Relaxed structures: Cs2AsF5

Films of Cs2AsF5 with (100) faces were cut to different thicknesses. Each has the bulk's composition, and bare surfaces. Indices refer to the conventional cell of the ordered crystal (I4mm). The in-plane lattice was held at the bulk's, and all atoms relaxed.

Cs2AsF5 (I4mm), relaxed in r2SCAN (VASP):
{"group": "I4mm", "cell": {"a": 6.592, "c": 8.292}, "sites": [["As", "2a", 0, 0, 0.7698], ["Cs", "4b", 0, 0.5, 0.4986], ["F", "2a", 0, 0, 0.5547], ["F", "8c", 0.2089, 0.2089, 0.7425]]}

Cs2AsF5 (I4mm), relaxed in PBEsol (GPAW):
{"group": "I4mm", "cell": {"a": 6.585, "c": 8.231}, "sites": [["As", "2a", 0, 0, 0.7684], ["Cs", "4b", 0, 0.5, 0.4998], ["F", "2a", 0, 0, 0.5493], ["F", "8c", 0.2108, 0.2108, 0.7436]]}

The (100) surface of Cs2AsF5 (I4mm), 6.6 Å film, relaxed in r2SCAN (VASP):
16
Lattice="6.5921 0 0 0 8.2922 0 0 0 19.0684" pbc="T T F"
F 1.927 6.252 6.652
F 4.665 6.252 6.652
As 3.296 6.047 7.909
Cs 0 8.253 7.902
F 3.296 7.83 7.992
Cs 0 4.272 8.104
F 1.851 6.287 9.395
F 4.741 6.287 9.395
F 1.445 2.141 9.674
F 5.147 2.141 9.674
Cs 3.296 0.125 10.964
F 0 3.684 11.077
As 0 1.901 11.159
Cs 3.296 4.107 11.166
F 1.369 2.106 12.417
F 5.223 2.106 12.417

The (100) surface of Cs2AsF5 (I4mm), 6.6 Å film, relaxed in PBEsol (GPAW):
16
Lattice="6.585 0 0 0 8.2315 0 0 0 19.0684" pbc="T T F"
F 1.895 6.182 6.654
F 4.69 6.182 6.654
As 3.293 6.012 7.919
Cs 0 8.168 7.9
F 3.293 7.82 7.97
Cs 0 4.253 8.137
F 1.855 6.243 9.408
F 4.73 6.243 9.408
F 1.438 2.128 9.661
F 5.147 2.128 9.661
Cs 3.293 0.138 10.932
As 0 1.897 11.149
F 0 3.704 11.099
Cs 3.293 4.052 11.168
F 1.398 2.066 12.415
F 5.187 2.066 12.415

The (100) surface of Cs2AsF5 (I4mm), 9.9 Å film, relaxed in r2SCAN (VASP):
24
Lattice="6.5921 0 0 0 8.2922 0 0 0 22.3609" pbc="T T F"
F 1.918 6.286 6.589
F 4.674 6.286 6.589
As 3.296 6.064 7.846
Cs 0 8.23 7.871
F 3.296 7.843 7.963
Cs 0 4.299 8.104
F 1.846 6.27 9.307
F 4.747 6.27 9.307
F 1.365 2.119 9.789
F 5.227 2.119 9.789
As 0 1.88 11.18
F 0 3.67 11.18
Cs 3.296 4.211 11.18
Cs 3.296 8.228 11.18
F 1.365 2.119 12.572
F 5.227 2.119 12.572
F 1.846 6.27 13.054
F 4.747 6.27 13.054
Cs 0 4.299 14.257
F 3.296 7.843 14.398
As 3.296 6.064 14.515
Cs 0 8.23 14.49
F 1.918 6.286 15.772
F 4.674 6.286 15.772

The (100) surface of Cs2AsF5 (I4mm), 9.9 Å film, relaxed in PBEsol (GPAW):
24
Lattice="6.585 0 0 0 8.2315 0 0 0 22.3609" pbc="T T F"
F 1.883 6.213 6.604
F 4.702 6.213 6.604
As 3.293 6.027 7.866
Cs 0 8.146 7.876
F 3.293 7.829 7.953
Cs 0 4.277 8.133
F 1.848 6.222 9.334
F 4.737 6.222 9.334
F 1.374 2.101 9.78
F 5.211 2.101 9.78
As 0 1.882 11.18
F 0 3.694 11.18
Cs 3.293 4.172 11.18
Cs 3.293 8.167 11.18
F 1.374 2.101 12.581
F 5.211 2.101 12.581
F 1.848 6.222 13.027
F 4.737 6.222 13.027
Cs 0 4.277 14.228
F 3.293 7.829 14.408
As 3.293 6.027 14.495
Cs 0 8.146 14.485
F 1.883 6.213 15.757
F 4.702 6.213 15.757

The (100) surface of Cs2AsF5 (I4mm), 13.2 Å film, relaxed in r2SCAN (VASP):
32
Lattice="6.5921 0 0 0 8.2922 0 0 0 25.6534" pbc="T T F"
F 1.921 6.294 6.602
F 4.671 6.294 6.602
As 3.296 6.074 7.862
Cs 0 8.247 7.857
F 3.296 7.854 7.974
Cs 0 4.314 8.086
F 1.846 6.286 9.325
F 4.746 6.286 9.325
F 1.38 2.14 9.724
F 5.212 2.14 9.724
As 0 1.884 11.122
F 0 3.67 11.142
Cs 3.296 4.169 11.156
Cs 3.296 8.253 11.154
F 1.364 2.09 12.492
F 5.228 2.09 12.492
F 1.932 6.236 13.162
F 4.66 6.236 13.162
Cs 0 0.023 14.498
Cs 0 4.107 14.499
As 3.296 6.03 14.531
F 3.296 7.816 14.512
F 1.916 6.286 15.929
F 4.676 6.286 15.929
F 1.45 2.14 16.328
F 5.142 2.14 16.328
Cs 3.296 0.168 17.567
F 0 3.708 17.679
As 0 1.928 17.791
Cs 3.296 4.101 17.796
F 1.375 2.147 19.051
F 5.217 2.147 19.051

The (100) surface of Cs2AsF5 (I4mm), 13.2 Å film, relaxed in PBEsol (GPAW):
32
Lattice="6.585 0 0 0 8.2315 0 0 0 25.6534" pbc="T T F"
F 1.892 6.24 6.638
F 4.693 6.24 6.638
As 3.293 6.045 7.91
Cs 0 8.17 7.864
F 3.293 7.845 8.011
Cs 0 4.304 8.103
F 1.847 6.232 9.38
F 4.738 6.232 9.38
F 1.387 2.126 9.672
F 5.198 2.126 9.672
As 0 1.877 11.075
F 0 3.684 11.116
Cs 3.293 4.122 11.168
Cs 3.293 8.175 11.175
F 1.375 2.049 12.461
F 5.21 2.049 12.461
F 1.917 6.165 13.193
F 4.668 6.165 13.193
Cs 0 0.006 14.485
Cs 0 4.059 14.479
F 3.293 7.799 14.537
As 3.293 5.993 14.579
F 1.906 6.241 15.982
F 4.679 6.241 15.982
F 1.445 2.116 16.274
F 5.14 2.116 16.274
Cs 3.293 0.188 17.551
F 0 3.729 17.643
As 0 1.929 17.743
Cs 3.293 4.054 17.789
F 1.4 2.124 19.016
F 5.185 2.124 19.016

The (100) surface of Cs2AsF5 (I4mm), 16.5 Å film, relaxed in r2SCAN (VASP):
40
Lattice="6.5921 0 0 0 8.2922 0 0 0 28.9459" pbc="T T F"
F 1.921 6.304 6.574
F 4.671 6.304 6.574
As 3.296 6.083 7.832
Cs 0 8.253 7.841
F 3.296 7.862 7.948
Cs 0 4.319 8.076
F 1.845 6.292 9.295
F 4.747 6.292 9.295
F 1.376 2.142 9.726
F 5.216 2.142 9.726
As 0 1.891 11.126
F 0 3.677 11.141
Cs 3.296 4.182 11.13
Cs 3.296 8.258 11.134
F 1.365 2.104 12.499
F 5.227 2.104 12.499
F 1.916 6.249 13.099
F 4.676 6.249 13.099
Cs 0 4.125 14.473
As 3.296 6.024 14.473
F 3.296 7.808 14.473
Cs 0 8.274 14.473
F 1.916 6.249 15.847
F 4.676 6.249 15.847
F 1.365 2.104 16.447
F 5.227 2.104 16.447
As 0 1.891 17.82
F 0 3.677 17.805
Cs 3.296 4.182 17.816
Cs 3.296 8.258 17.812
F 1.376 2.142 19.22
F 5.216 2.142 19.22
F 1.845 6.292 19.651
F 4.747 6.292 19.651
Cs 0 4.319 20.87
F 3.296 7.862 20.998
As 3.296 6.083 21.114
Cs 0 8.253 21.105
F 1.921 6.304 22.372
F 4.671 6.304 22.372

The (100) surface of Cs2AsF5 (I4mm), 16.5 Å film, relaxed in PBEsol (GPAW):
40
Lattice="6.585 0 0 0 8.2315 0 0 0 28.9459" pbc="T T F"
F 1.888 6.241 6.585
F 4.697 6.241 6.585
Cs 0 8.172 7.841
As 3.293 6.048 7.851
F 3.293 7.85 7.948
Cs 0 4.3 8.094
F 1.848 6.239 9.321
F 4.738 6.239 9.321
F 1.383 2.125 9.699
F 5.202 2.125 9.699
As 0 1.89 11.106
F 0 3.697 11.132
Cs 3.293 4.14 11.133
Cs 3.293 8.189 11.13
F 1.376 2.076 12.493
F 5.209 2.076 12.493
F 1.9 6.192 13.089
F 4.685 6.192 13.089
Cs 0 4.078 14.473
As 3.293 5.991 14.473
F 3.293 7.794 14.473
Cs 0 8.203 14.473
F 1.9 6.192 15.857
F 4.685 6.192 15.857
F 1.376 2.076 16.453
F 5.209 2.076 16.453
As 0 1.89 17.84
F 0 3.697 17.814
Cs 3.293 4.14 17.813
Cs 3.293 8.189 17.816
F 1.383 2.125 19.247
F 5.202 2.125 19.247
F 1.848 6.239 19.625
F 4.738 6.239 19.625
Cs 0 4.3 20.852
F 3.293 7.85 20.998
As 3.293 6.048 21.095
Cs 0 8.172 21.105
F 1.888 6.241 22.361
F 4.697 6.241 22.361
